Relaxed structures: Al3AsSb2

Shear strain was applied to Al3AsSb2 between [0001] and [1-100]. The strain is the decrease of the right angle between them, in hundredths of a radian. Indices refer to the conventional cell of the ordered crystal (P3m1). On the cubic axes of the simpler crystal in which As and Sb aren't told apart, [0001] is of the type <111> and [1-100] is of the type <211>. Only the atoms relaxed in the strained cells.

Al3AsSb2 (P3m1), +1.5% shear strain between [0001] and [1-100], relaxed in PBEsol (VASP):
{"group": "Cm", "cell": {"a": 7.359, "b": 4.248, "c": 10.417, "beta": 90.86}, "sites": [["Al", "2a", 0.0001, 0, 0.9859], ["Al", "2a", 0.1659, 0.5, 0.6803], ["Al", "2a", 0.3323, 0, 0.333], ["As", "2a", 0.5, 0.5, 0.7489], ["Sb", "2a", 0.1669, 0.5, 0.4244], ["Sb", "2a", 0.3347, 0, 0.0776]]}

Al3AsSb2 (P3m1), +3% shear strain between [0001] and [1-100], relaxed in PBEsol (VASP):
{"group": "Cm", "cell": {"a": 7.359, "b": 4.248, "c": 10.418, "beta": 91.72}, "sites": [["Al", "2a", 0.0003, 0, 0.9859], ["Al", "2a", 0.1652, 0.5, 0.6803], ["Al", "2a", 0.3312, 0, 0.3329], ["As", "2a", 0.5, 0.5, 0.7489], ["Sb", "2a", 0.1672, 0.5, 0.4244], ["Sb", "2a", 0.3362, 0, 0.0776]]}

Al3AsSb2 (P3m1), +4.5% shear strain between [0001] and [1-100], relaxed in PBEsol (VASP):
{"group": "Cm", "cell": {"a": 7.36, "b": 4.248, "c": 10.419, "beta": 92.58}, "sites": [["Al", "2a", 0.0004, 0, 0.9859], ["Al", "2a", 0.1645, 0.5, 0.6803], ["Al", "2a", 0.3301, 0, 0.3329], ["As", "2a", 0.5, 0.5, 0.7489], ["Sb", "2a", 0.1674, 0.5, 0.4244], ["Sb", "2a", 0.3376, 0, 0.0777]]}
